Trigonal Hf3Ta2Se9Te from first principles

Hf3Ta2Se9Te was derived from Hf3V2Se9Te (P3m1; itself made from HfSe2 by substitution) by replacing V by Ta.

r2SCAN+rVV10: meta-GGA DFT, gave the structure
rVV10: plane-wave DFT, relaxed for itself

Computing times, on virtual CPUs of a shared Intel Xeon server
Method | k-points | One run
r2SCAN+rVV10 | 11×11×1 | 3.4 min on 2 CPUs
rVV10 | 11×11×1 | 5.3 min on 1 CPU
r2SCAN | 11×11×1 | 4.4 min on 1 CPU
HSE06 | 10×10×1 | 5.3 min on 12 CPUs
One run is the wall time to compute the 15-atom cell from scratch, at fixed geometry with those k-points, plus any analysis of its bands, orbitals and charges, which differs between methods.

The density of states is a broadened average over interpolated bands, and can be 20% or more from the value at the Fermi level itself.

The crystal is trigonal (P3m1). Its primitive cell in extended XYZ format, in Å:
15
Lattice="3.6695 0 0 -1.8347 3.1778 0 0 0 31.4556" pbc="T T T"
Ta 0 0 12.526
Ta 0 0 18.606
Se 1.835 1.059 4.745
Se 0 2.119 1.666
Se 1.835 1.059 10.974
Se 0 2.119 7.933
Se 1.835 1.059 17.082
Se 0 2.119 14.082
Se 1.835 1.059 23.666
Se 1.835 1.059 29.934
Se 0 2.119 26.857
Te 0 2.119 20.442
Hf 0 0 0.073
Hf 0 0 6.336
Hf 0 0 25.268

Property | Method and value
Formation energy (eV/atom) | r2SCAN+rVV10 gives −1.215, rVV10 gives −0.986
Volume per atom (Å³) | r2SCAN+rVV10 gives 24.45, rVV10 gives 25.07
Density of states within 0.4 eV of E_F (states/eV per atom) | r2SCAN+rVV10 gives 0.31, rVV10 gives 0.34

It has no band gap in r2SCAN+rVV10, and the states at the Fermi level are mainly Ta d. It has none in HSE06 either.